Relaxed structures: Mg2CdZnS4

In Mg2CdZnS4, every S atom was replaced by O, Se or Te. Each began in the structure of Mg2CdZnS4, and the atoms and the lattice relaxed within its symmetry.

Mg2CdZnS4 (I-42m), relaxed in r2SCAN (our DFT code):
{"group": "I-42m", "cell": {"a": 5.67, "c": 11.184}, "sites": [["Cd", "2a", 0, 0, 0], ["Mg", "4d", 0, 0.5, 0.25], ["S", "8i", 0.2348, 0.2348, 0.6252], ["Zn", "2b", 0, 0, 0.5]]}

Mg2CdZnS4 (I-42m), relaxed in PBEsol (our DFT code):
{"group": "I-42m", "cell": {"a": 5.64, "c": 11.14}, "sites": [["Cd", "2a", 0, 0, 0], ["Mg", "4d", 0, 0.5, 0.25], ["S", "8i", 0.2352, 0.2352, 0.6241], ["Zn", "2b", 0, 0, 0.5]]}

Mg2CdZnS4 (I-42m), relaxed in PBEsol+D3(BJ)+U (VASP):
{"group": "I-42m", "cell": {"a": 5.579, "c": 11.001}, "sites": [["Cd", "2a", 0, 0, 0], ["Mg", "4d", 0, 0.5, 0.25], ["S", "8i", 0.2332, 0.2332, 0.6239], ["Zn", "2b", 0, 0, 0.5]]}

Mg2CdZnS4 (I-42m), relaxed in LC-ωPBE (VASP):
{"group": "I-42m", "cell": {"a": 5.618, "c": 11.103}, "sites": [["Cd", "2a", 0, 0, 0], ["Mg", "4d", 0, 0.5, 0.25], ["S", "8i", 0.2356, 0.2356, 0.6247], ["Zn", "2b", 0, 0, 0.5]]}

Mg2CdZnO4 (I-42m), relaxed in PBEsol+D3(BJ)+U (VASP):
{"group": "I-42m", "cell": {"a": 4.686, "c": 9.016}, "sites": [["Cd", "2a", 0, 0, 0], ["Mg", "4d", 0, 0.5, 0.25], ["O", "8i", 0.2267, 0.2267, 0.6338], ["Zn", "2b", 0, 0, 0.5]]}

Mg2CdZnO4 (I-42m), relaxed in HSE06 (our DFT code):
{"group": "I-42m", "cell": {"a": 4.711, "c": 9.26}, "sites": [["Cd", "2a", 0, 0, 0], ["Mg", "4d", 0, 0.5, 0.25], ["O", "8i", 0.2315, 0.2315, 0.6348], ["Zn", "2b", 0, 0, 0.5]]}

Mg2CdZnO4 (I-42m), relaxed in LC-ωPBE (VASP):
{"group": "I-42m", "cell": {"a": 4.697, "c": 9.218}, "sites": [["Cd", "2a", 0, 0, 0], ["Mg", "4d", 0, 0.5, 0.25], ["O", "8i", 0.2315, 0.2315, 0.6344], ["Zn", "2b", 0, 0, 0.5]]}

Mg2CdZnSe4 (I-42m), relaxed in PBEsol+D3(BJ)+U (VASP):
{"group": "I-42m", "cell": {"a": 5.844, "c": 11.574}, "sites": [["Cd", "2a", 0, 0, 0], ["Mg", "4d", 0, 0.5, 0.25], ["Se", "8i", 0.2346, 0.2346, 0.6235], ["Zn", "2b", 0, 0, 0.5]]}

Mg2CdZnSe4 (I-42m), relaxed in LC-ωPBE (VASP):
{"group": "I-42m", "cell": {"a": 5.879, "c": 11.66}, "sites": [["Cd", "2a", 0, 0, 0], ["Mg", "4d", 0, 0.5, 0.25], ["Se", "8i", 0.2366, 0.2366, 0.624], ["Zn", "2b", 0, 0, 0.5]]}

Mg2CdZnTe4 (I-42m), relaxed in r2SCAN (our DFT code):
{"group": "I-42m", "cell": {"a": 6.408, "c": 12.764}, "sites": [["Cd", "2a", 0, 0, 0], ["Mg", "4d", 0, 0.5, 0.25], ["Te", "8i", 0.2376, 0.2376, 0.6226], ["Zn", "2b", 0, 0, 0.5]]}

Mg2CdZnTe4 (I-42m), relaxed in PBEsol (our DFT code):
{"group": "I-42m", "cell": {"a": 6.358, "c": 12.707}, "sites": [["Cd", "2a", 0, 0, 0], ["Mg", "4d", 0, 0.5, 0.25], ["Te", "8i", 0.2379, 0.2379, 0.6216], ["Zn", "2b", 0, 0, 0.5]]}

Mg2CdZnTe4 (I-42m), relaxed in PBEsol+D3(BJ)+U (VASP):
{"group": "I-42m", "cell": {"a": 6.275, "c": 12.547}, "sites": [["Cd", "2a", 0, 0, 0], ["Mg", "4d", 0, 0.5, 0.25], ["Te", "8i", 0.2369, 0.2369, 0.6217], ["Zn", "2b", 0, 0, 0.5]]}

Mg2CdZnTe4 (I-42m), relaxed in HSE06 (our DFT code):
{"group": "I-42m", "cell": {"a": 6.414, "c": 12.788}, "sites": [["Cd", "2a", 0, 0, 0], ["Mg", "4d", 0, 0.5, 0.25], ["Te", "8i", 0.2385, 0.2385, 0.623], ["Zn", "2b", 0, 0, 0.5]]}

Mg2CdZnTe4 (I-42m), relaxed in LC-ωPBE (VASP):
{"group": "I-42m", "cell": {"a": 6.319, "c": 12.63}, "sites": [["Cd", "2a", 0, 0, 0], ["Mg", "4d", 0, 0.5, 0.25], ["Te", "8i", 0.2382, 0.2382, 0.6218], ["Zn", "2b", 0, 0, 0.5]]}

Mg2CdZnSe4 (I-42m), held on the lattice of Mg2CdZnS4, relaxed in r2SCAN (our DFT code):
{"group": "I-42m", "cell": {"a": 5.67, "c": 11.184}, "sites": [["Cd", "2a", 0, 0, 0], ["Mg", "4d", 0, 0.5, 0.25], ["Se", "8i", 0.2353, 0.2353, 0.6257], ["Zn", "2b", 0, 0, 0.5]]}

Mg2CdZnSe4 (I-42m), held on the lattice of Mg2CdZnS4, relaxed in PBEsol (our DFT code):
{"group": "I-42m", "cell": {"a": 5.64, "c": 11.139}, "sites": [["Cd", "2a", 0, 0, 0], ["Mg", "4d", 0, 0.5, 0.25], ["Se", "8i", 0.2356, 0.2356, 0.6249], ["Zn", "2b", 0, 0, 0.5]]}

Mg2CdZnSe4 (I-42m), held on the lattice of Mg2CdZnS4, relaxed in PBEsol+D3(BJ)+U (VASP):
{"group": "I-42m", "cell": {"a": 5.579, "c": 11.003}, "sites": [["Cd", "2a", 0, 0, 0], ["Mg", "4d", 0, 0.5, 0.25], ["Se", "8i", 0.2337, 0.2337, 0.6247], ["Zn", "2b", 0, 0, 0.5]]}

Mg2CdZnSe4 (I-42m), held on the lattice of Mg2CdZnS4, relaxed in HSE06 (our DFT code):
{"group": "I-42m", "cell": {"a": 5.678, "c": 11.223}, "sites": [["Cd", "2a", 0, 0, 0], ["Mg", "4d", 0, 0.5, 0.25], ["Se", "8i", 0.2362, 0.2362, 0.6258], ["Zn", "2b", 0, 0, 0.5]]}

Mg2CdZnSe4 (I-42m), held on the lattice of Mg2CdZnS4, relaxed in LC-ωPBE (VASP):
{"group": "I-42m", "cell": {"a": 5.618, "c": 11.103}, "sites": [["Cd", "2a", 0, 0, 0], ["Mg", "4d", 0, 0.5, 0.25], ["Se", "8i", 0.2359, 0.2359, 0.6254], ["Zn", "2b", 0, 0, 0.5]]}
